Relaxed structures: InAlSe2

In InAlSe2, a fraction x of the Al atoms was replaced by Ga. Every composition used one cell of 8 atoms with 2 of these sites, and the atoms and the lattice relaxed.

InAlSe2 (P-1), relaxed in r2SCAN (VASP):
{"group": "P-1", "cell": {"a": 6.164, "b": 6.463, "c": 7.171, "alpha": 104.68, "beta": 102.12, "gamma": 118.19}, "sites": [["Al", "2i", 0.2528, 0.5142, 0.0005], ["In", "2i", 0.2124, 0.1852, 0.3899], ["Se", "2i", 0.1424, 0.6459, 0.2894], ["Se", "2i", 0.3273, 0.1774, 0.9967]]}

In2AlGaSe4 (P1), relaxed in r2SCAN (VASP):
8
Lattice="6.2098 -0.0272 0.0157 -3.0687 5.6716 -0.0177 -1.5417 -2.808 6.3594" pbc="T T T"
Ga -0.013 2.92 -0.001
Se 1.667 4.663 0.02
Se -1.565 2.842 1.85
In 0.2 -0.087 2.502
In 1.433 2.896 3.856
Se 3.119 0.001 4.506
Se -0.045 -1.819 6.339
Al 1.602 -0.071 6.357

InGaSe2 (P-1), relaxed in r2SCAN (VASP):
{"group": "P-1", "cell": {"a": 6.266, "b": 6.423, "c": 7.062, "alpha": 63.46, "beta": 77.66, "gamma": 60.99}, "sites": [["Ga", "2i", 0.2616, 0.4837, 0.0011], ["In", "2i", 0.0477, 0.1791, 0.6024], ["Se", "2i", 0.1509, 0.1694, 0.0047], ["Se", "2i", 0.4985, 0.6449, 0.705]]}
